Relaxed structures: MgCdSn2O4

In MgCdSn2O4, every Sn atom was replaced by Zn, Ge or Pb. Each began in the structure of MgCdSn2O4, and the atoms and the lattice relaxed within its symmetry.

MgCdSn2O4 (P4mm), unstable to distortion according to a learned potential, relaxed in rev-vdW-DF2 (VASP):
{"group": "P4mm", "cell": {"a": 3.916, "c": 9.214}, "sites": [["Cd", "1b", 0.5, 0.5, 0.887], ["Mg", "1b", 0.5, 0.5, 0.4293], ["O", "2c", 0, 0.5, 0.4873], ["O", "2c", 0, 0.5, 0.9982], ["Sn", "1a", 0, 0, 0.1104], ["Sn", "1a", 0, 0, 0.6021]]}

MgCdZn2O4 (P4mm), unstable to distortion according to a learned potential, relaxed in rev-vdW-DF2 (VASP):
{"group": "P4mm", "cell": {"a": 3.925, "c": 6.05}, "sites": [["Cd", "1b", 0.5, 0.5, 0.7949], ["Mg", "1b", 0.5, 0.5, 0.2846], ["O", "2c", 0, 0.5, 0.0949], ["O", "2c", 0, 0.5, 0.5627], ["Zn", "1a", 0, 0, 0.0607], ["Zn", "1a", 0, 0, 0.5445]]}

MgCdGe2O4 (P4mm), unstable to distortion according to a learned potential, relaxed in rev-vdW-DF2 (VASP):
{"group": "P4mm", "cell": {"a": 3.778, "c": 8.398}, "sites": [["Cd", "1b", 0.5, 0.5, 0.875], ["Ge", "1a", 0, 0, 0.1149], ["Ge", "1a", 0, 0, 0.5944], ["Mg", "1b", 0.5, 0.5, 0.413], ["O", "2c", 0, 0.5, 0.0125], ["O", "2c", 0, 0.5, 0.4888]]}

MgCdGe2O4 (P4mm), held on the lattice of MgCdSn2O4, relaxed in rev-vdW-DF2 (VASP):
{"group": "P4mm", "cell": {"a": 3.916, "c": 9.214}, "sites": [["Cd", "1b", 0.5, 0.5, 0.8961], ["Ge", "1a", 0, 0, 0.0992], ["Ge", "1a", 0, 0, 0.582], ["Mg", "1b", 0.5, 0.5, 0.4371], ["O", "2c", 0, 0.5, 0.0055], ["O", "2c", 0, 0.5, 0.4872]]}
